Relaxed structures: Au7CuIn2Sb2

One point defect at a time was put into Au7CuIn2Sb2: Cu-on-In antisite; Au-on-In antisite; Cu interstitial. The perfect cell has 24 atoms. Its lattice was held, and the atoms relaxed.

Au7CuIn2Sb2 (C2/m), relaxed in PBEsol:
{"group": "C2/m", "cell": {"a": 5.554, "b": 5.555, "c": 16.872, "beta": 99.33}, "sites": [["Au", "2b", 0, 0.5, 0], ["Au", "4i", 0.2024, 0.5, 0.4044], ["Au", "8j", 0.1887, 0.25, 0.8761], ["Cu", "2a", 0, 0, 0], ["In", "4i", 0.1211, 0.5, 0.2449], ["Sb", "4i", 0.2149, 0, 0.4298]]}

Au7CuIn2Sb2 (C2/m), relaxed in r2SCAN:
{"group": "C2/m", "cell": {"a": 5.616, "b": 5.617, "c": 16.867, "beta": 99.49}, "sites": [["Au", "2b", 0, 0.5, 0], ["Au", "4i", 0.2037, 0.5, 0.4074], ["Au", "8j", 0.1877, 0.25, 0.8746], ["Cu", "2a", 0, 0, 0], ["In", "4i", 0.1222, 0.5, 0.2462], ["Sb", "4i", 0.2131, 0, 0.4265]]}

A neutral Cu-on-In antisite in Au7CuIn2Sb2 (C2/m), 24-atom cell, relaxed in PBEsol:
24
Lattice="5.5496 0 -0.2279 0 -5.5545 0 -0.6419 2.7773 -16.6366" pbc="T T T"
Au 3.599 -1.391 -14.788
Au 3.599 1.391 -14.788
Au 0.826 -1.39 -14.673
Au 0.826 1.39 -14.673
In 2.296 -2.777 -12.67
In -0.479 0 -12.556
Au 2.397 -2.777 -9.977
Au -0.377 0 -9.859
Sb 2.412 0 -9.62
Sb -0.356 -2.777 -9.33
Sb 2.507 -2.777 -7.165
Sb -0.269 0 -7.039
Au 2.517 0 -6.887
Au -0.246 -2.777 -6.5
Cu 5.388 -2.777 -4.164
In 2.607 0 -4.234
Au 4.085 -4.154 -2.305
Au 4.085 -1.4 -2.305
Au 1.288 -4.154 -2.192
Au 1.288 -1.4 -2.192
Au 5.547 -2.777 -0.276
Cu 5.544 0 -0.308
Cu 2.77 -2.777 -0.191
Au 2.77 0 -0.183

A neutral Cu-on-In antisite in Au7CuIn2Sb2 (C2/m), 24-atom cell, relaxed in r2SCAN:
24
Lattice="5.611 0 -0.228 0 -5.6174 0 -0.6485 2.8087 -16.6231" pbc="T T T"
Au 3.64 -1.407 -14.754
Au 3.64 1.407 -14.754
Au 0.836 -1.407 -14.641
Au 0.836 1.407 -14.641
In 2.32 -2.809 -12.644
In -0.485 0 -12.537
Au 2.425 -2.809 -9.931
Au -0.381 0 -9.825
Sb 2.437 0 -9.644
Sb -0.362 -2.809 -9.363
Sb 2.535 -2.809 -7.118
Sb -0.272 0 -7.011
Au 2.542 0 -6.91
Au -0.252 -2.809 -6.529
Cu 5.451 -2.809 -4.181
In 2.638 0 -4.241
Au 4.134 -4.199 -2.324
Au 4.134 -1.418 -2.324
Au 1.301 -4.2 -2.209
Au 1.301 -1.418 -2.209
Au 5.608 -2.809 -0.276
Cu 5.607 0 -0.301
Cu 2.801 -2.809 -0.185
Au 2.801 0 -0.187

A neutral Au-on-In antisite in Au7CuIn2Sb2 (C2/m), 24-atom cell, relaxed in PBEsol:
24
Lattice="5.5496 0 -0.2279 0 -5.5545 0 -0.6419 2.7773 -16.6366" pbc="T T T"
Au 3.6 -1.391 -14.758
Au 3.6 1.391 -14.758
Au 0.829 -1.391 -14.643
Au 0.829 1.391 -14.643
In 2.297 -2.777 -12.659
In -0.479 0 -12.557
Au 2.398 -2.777 -9.982
Au -0.38 0 -9.885
Sb 2.412 0 -9.583
Sb -0.362 -2.777 -9.498
Sb 2.507 -2.777 -7.201
Sb -0.272 0 -7.105
Au -0.254 -2.777 -6.753
Au 2.518 0 -6.842
Au 5.377 -2.777 -4.321
In 2.611 0 -4.192
Au 4.082 -4.16 -2.234
Au 4.082 -1.395 -2.234
Au 1.296 -4.16 -2.123
Au 1.296 -1.394 -2.123
Cu 5.546 0 -0.263
Cu 2.772 -2.777 -0.146
Au 2.771 0 -0.139
Au 0 -2.777 -0.005

A neutral Au-on-In antisite in Au7CuIn2Sb2 (C2/m), 24-atom cell, relaxed in r2SCAN:
24
Lattice="5.611 0 -0.228 0 -5.6174 0 -0.6485 2.8087 -16.6231" pbc="T T T"
Au 3.64 -1.408 -14.724
Au 3.64 1.408 -14.724
Au 0.839 -1.407 -14.609
Au 0.839 1.407 -14.609
In 2.321 -2.809 -12.634
In -0.485 0 -12.535
Au 2.426 -2.809 -9.941
Au -0.382 0 -9.848
Sb -0.369 -2.809 -9.556
Sb 2.438 0 -9.602
Sb 2.533 -2.809 -7.162
Sb -0.275 0 -7.073
Au 2.544 0 -6.858
Au -0.263 -2.809 -6.807
Au 5.441 -2.809 -4.353
In 2.641 0 -4.194
Au 4.13 -4.206 -2.244
Au 4.13 -1.412 -2.244
Au 1.311 -4.206 -2.132
Au 1.311 -1.412 -2.132
Cu 5.609 0 -0.254
Cu 2.803 -2.809 -0.138
Au 2.803 0 -0.138
Au 0 -2.809 0

A neutral Cu interstitial in Au7CuIn2Sb2 (C2/m), 24-atom cell, relaxed in PBEsol (doubtful: the cells may differ in a second way, such as a distortion that only some of them made, so their differences needn't come from the stated change):
25
Lattice="5.5496 0 -0.2279 0 -5.5545 0 -0.6419 2.7773 -16.6366" pbc="T T T"
Cu 4.463 2.221 -16.809
Au 3.18 -1.967 -14.736
Au 3.137 0.812 -14.648
Au 0.357 0.857 -14.62
Au 0.407 -1.922 -14.536
In 4.63 -0.555 -12.582
In 1.856 -3.332 -12.465
Cu 1.852 -0.554 -12.525
Au 3.22 -1.831 -10.434
Au 0.65 0.726 -10.329
Sb 3.439 0.931 -9.53
Sb 0.503 -2.039 -9.407
Sb 3.413 -1.923 -7.38
Sb 0.687 0.811 -7.268
Au 3.483 0.849 -6.535
Au 0.683 -1.963 -6.419
In 4.936 -3.333 -4.472
In 2.163 -0.558 -4.375
Au 3.641 -4.731 -2.257
Au 3.626 -1.949 -2.284
Au 0.864 -4.719 -2.173
Au 0.85 -1.936 -2.143
Au 5.104 -3.334 -0.222
Cu 2.328 -3.333 -0.132
Au 2.328 -0.556 -0.107

A neutral Cu interstitial in Au7CuIn2Sb2 (C2/m), 24-atom cell, relaxed in r2SCAN (doubtful: the cells may differ in a second way, such as a distortion that only some of them made, so their differences needn't come from the stated change):
25
Lattice="5.611 0 -0.228 0 -5.6174 0 -0.6485 2.8087 -16.6231" pbc="T T T"
Cu 4.515 2.247 -16.776
Au 3.207 -1.982 -14.736
Au 3.181 0.829 -14.591
Au 0.367 0.86 -14.62
Au 0.405 -1.951 -14.478
In 4.681 -0.561 -12.556
Cu 1.873 -0.56 -12.498
In 1.876 -3.369 -12.441
Au 3.277 -1.877 -10.402
Au 0.636 0.758 -10.293
Sb 3.467 0.927 -9.563
Sb 0.513 -2.048 -9.433
Sb 3.467 -1.962 -7.301
Sb 0.685 0.837 -7.182
Au 3.516 0.848 -6.567
Au 0.694 -1.974 -6.446
In 4.992 -3.372 -4.491
In 2.187 -0.562 -4.392
Au 3.682 -4.785 -2.27
Au 3.667 -1.971 -2.331
Au 0.872 -4.773 -2.217
Au 0.861 -1.959 -2.154
Au 5.16 -3.371 -0.231
Cu 2.353 -3.371 -0.144
Au 2.355 -0.563 -0.116
